Relaxed structures: Ga2SnTe

In Ga2SnTe, one Te atom in 10 was replaced by S or Bi. All runs used one cell of 40 atoms, in which the atoms and the lattice relaxed.

Ga2SnTe (I-42d), relaxed in r2SCAN+SOC (our DFT code):
{"group": "I-42d", "cell": {"a": 6.194, "c": 12.497}, "sites": [["Ga", "8d", 0.2312, 0.75, 0.125], ["Sn", "4a", 0, 0, 0], ["Te", "4b", 0, 0, 0.5]]}

Ga2SnTe (I-42d), relaxed in HSEsol (VASP):
{"group": "I-42d", "cell": {"a": 6.123, "c": 12.357}, "sites": [["Ga", "8d", 0.2326, 0.75, 0.125], ["Sn", "4a", 0, 0, 0], ["Te", "4b", 0, 0, 0.5]]}

S substituting for Te in Ga2SnTe (I-42d), 1 in 10, relaxed in r2SCAN (our DFT code):
{"group": "I-4", "cell": {"a": 13.765, "c": 12.429}, "sites": [["Ga", "8g", 0.0409, 0.3536, 0.1242], ["Ga", "8g", 0.0411, 0.8544, 0.8869], ["Ga", "8g", 0.0531, 0.8565, 0.3748], ["Ga", "8g", 0.0599, 0.3449, 0.6288], ["Ga", "8g", 0.2456, 0.7519, 0.1265], ["S", "2a", 0, 0, 0], ["Sn", "2b", 0, 0, 0.5], ["Sn", "2c", 0, 0.5, 0.25], ["Sn", "8g", 0.0997, 0.1968, 0.7541], ["Sn", "8g", 0.1016, 0.7034, 0.9993], ["Te", "2d", 0, 0.5, 0.75], ["Te", "8g", 0.0977, 0.699, 0.5006], ["Te", "8g", 0.0985, 0.1974, 0.2458]]}

S substituting for Te in Ga2SnTe (I-42d), 1 in 10, relaxed in PBEsol (our DFT code):
{"group": "I-4", "cell": {"a": 13.72, "c": 12.36}, "sites": [["Ga", "8g", 0.0413, 0.3532, 0.1241], ["Ga", "8g", 0.0414, 0.8554, 0.8873], ["Ga", "8g", 0.053, 0.8559, 0.3749], ["Ga", "8g", 0.0594, 0.3451, 0.6288], ["Ga", "8g", 0.2465, 0.7516, 0.1268], ["S", "2a", 0, 0, 0], ["Sn", "2b", 0, 0, 0.5], ["Sn", "2c", 0, 0.5, 0.25], ["Sn", "8g", 0.0994, 0.1968, 0.7544], ["Sn", "8g", 0.1019, 0.7036, 0.9992], ["Te", "2d", 0, 0.5, 0.75], ["Te", "8g", 0.0977, 0.6988, 0.5006], ["Te", "8g", 0.0985, 0.1971, 0.2456]]}

S substituting for Te in Ga2SnTe (I-42d), 1 in 10, relaxed in r2SCAN+SOC (our DFT code):
{"group": "I-4", "cell": {"a": 13.764, "c": 12.431}, "sites": [["Ga", "8g", 0.0408, 0.3537, 0.1242], ["Ga", "8g", 0.0411, 0.8544, 0.8869], ["Ga", "8g", 0.0532, 0.8566, 0.3748], ["Ga", "8g", 0.06, 0.3449, 0.6288], ["Ga", "8g", 0.2455, 0.752, 0.1265], ["S", "2a", 0, 0, 0], ["Sn", "2b", 0, 0, 0.5], ["Sn", "2c", 0, 0.5, 0.25], ["Sn", "8g", 0.0997, 0.1968, 0.7541], ["Sn", "8g", 0.1016, 0.7034, 0.9993], ["Te", "2d", 0, 0.5, 0.75], ["Te", "8g", 0.0978, 0.699, 0.5006], ["Te", "8g", 0.0985, 0.1974, 0.2458]]}

S substituting for Te in Ga2SnTe (I-42d), 1 in 10, relaxed in HSE06 (VASP):
{"group": "I-4", "cell": {"a": 13.766, "c": 12.451}, "sites": [["Ga", "8g", 0.0411, 0.8544, 0.8868], ["Ga", "8g", 0.0411, 0.3535, 0.1242], ["Ga", "8g", 0.0531, 0.8564, 0.3749], ["Ga", "8g", 0.0597, 0.345, 0.6286], ["Ga", "8g", 0.2458, 0.7518, 0.1265], ["S", "2a", 0, 0, 0], ["Sn", "2b", 0, 0, 0.5], ["Sn", "2c", 0, 0.5, 0.25], ["Sn", "8g", 0.0997, 0.1969, 0.754], ["Sn", "8g", 0.1017, 0.7033, 0.9994], ["Te", "2d", 0, 0.5, 0.75], ["Te", "8g", 0.0978, 0.6991, 0.5006], ["Te", "8g", 0.0985, 0.1974, 0.2459]]}

S substituting for Te in Ga2SnTe (I-42d), 1 in 10, relaxed in HSEsol (VASP):
{"group": "I-4", "cell": {"a": 13.608, "c": 12.292}, "sites": [["Ga", "8g", 0.0413, 0.3533, 0.1241], ["Ga", "8g", 0.0413, 0.855, 0.8871], ["Ga", "8g", 0.053, 0.856, 0.3748], ["Ga", "8g", 0.0595, 0.3452, 0.6288], ["Ga", "8g", 0.2465, 0.7516, 0.1266], ["S", "2a", 0, 0, 0], ["Sn", "2b", 0, 0, 0.5], ["Sn", "2c", 0, 0.5, 0.25], ["Sn", "8g", 0.0995, 0.1968, 0.7543], ["Sn", "8g", 0.1019, 0.7035, 0.9993], ["Te", "2d", 0, 0.5, 0.75], ["Te", "8g", 0.0976, 0.6989, 0.5006], ["Te", "8g", 0.0985, 0.1972, 0.2457]]}

Bi substituting for Te in Ga2SnTe (I-42d), 1 in 10, relaxed in r2SCAN (our DFT code):
{"group": "I-4", "cell": {"a": 13.861, "c": 12.486}, "sites": [["Bi", "2a", 0, 0, 0], ["Ga", "8g", 0.0429, 0.3532, 0.1254], ["Ga", "8g", 0.0471, 0.8451, 0.875], ["Ga", "8g", 0.0541, 0.8578, 0.3741], ["Ga", "8g", 0.0563, 0.3466, 0.6234], ["Ga", "8g", 0.2405, 0.7543, 0.1243], ["Sn", "2b", 0, 0, 0.5], ["Sn", "2c", 0, 0.5, 0.25], ["Sn", "8g", 0.0984, 0.2014, 0.7502], ["Sn", "8g", 0.0984, 0.7004, 0.9982], ["Te", "2d", 0, 0.5, 0.75], ["Te", "8g", 0.101, 0.2006, 0.2514], ["Te", "8g", 0.1012, 0.7005, 0.4994]]}

Bi substituting for Te in Ga2SnTe (I-42d), 1 in 10, relaxed in PBEsol (our DFT code):
{"group": "I-4", "cell": {"a": 13.8, "c": 12.43}, "sites": [["Bi", "2a", 0, 0, 0], ["Ga", "8g", 0.0436, 0.3528, 0.1254], ["Ga", "8g", 0.0476, 0.8455, 0.8744], ["Ga", "8g", 0.0539, 0.8572, 0.3741], ["Ga", "8g", 0.0555, 0.347, 0.6231], ["Ga", "8g", 0.2408, 0.7541, 0.1241], ["Sn", "2b", 0, 0, 0.5], ["Sn", "2c", 0, 0.5, 0.25], ["Sn", "8g", 0.0981, 0.7003, 0.998], ["Sn", "8g", 0.0984, 0.2016, 0.75], ["Te", "2d", 0, 0.5, 0.75], ["Te", "8g", 0.1011, 0.2007, 0.2517], ["Te", "8g", 0.1014, 0.7006, 0.4994]]}

Bi substituting for Te in Ga2SnTe (I-42d), 1 in 10, relaxed in r2SCAN+SOC (our DFT code):
{"group": "I-4", "cell": {"a": 13.864, "c": 12.488}, "sites": [["Bi", "2a", 0, 0, 0], ["Ga", "8g", 0.0427, 0.3533, 0.1253], ["Ga", "8g", 0.047, 0.8448, 0.8748], ["Ga", "8g", 0.0542, 0.8578, 0.3743], ["Ga", "8g", 0.0565, 0.3465, 0.6236], ["Ga", "8g", 0.2405, 0.7543, 0.1244], ["Sn", "2b", 0, 0, 0.5], ["Sn", "2c", 0, 0.5, 0.25], ["Sn", "8g", 0.0985, 0.7004, 0.9983], ["Sn", "8g", 0.0986, 0.2012, 0.7501], ["Te", "2d", 0, 0.5, 0.75], ["Te", "8g", 0.1009, 0.2005, 0.2513], ["Te", "8g", 0.101, 0.7005, 0.4995]]}

Bi substituting for Te in Ga2SnTe (I-42d), 1 in 10, relaxed in HSE06 (VASP):
{"group": "I-4", "cell": {"a": 13.866, "c": 12.487}, "sites": [["Bi", "2a", 0, 0, 0], ["Ga", "8g", 0.0429, 0.3531, 0.1252], ["Ga", "8g", 0.0474, 0.8453, 0.8754], ["Ga", "8g", 0.0539, 0.8576, 0.374], ["Ga", "8g", 0.0557, 0.3465, 0.6235], ["Ga", "8g", 0.2408, 0.7541, 0.1245], ["Sn", "2b", 0, 0, 0.5], ["Sn", "2c", 0, 0.5, 0.25], ["Sn", "8g", 0.0983, 0.2013, 0.7504], ["Sn", "8g", 0.0987, 0.7, 0.998], ["Te", "2d", 0, 0.5, 0.75], ["Te", "8g", 0.1008, 0.2006, 0.251], ["Te", "8g", 0.1013, 0.7006, 0.4994]]}
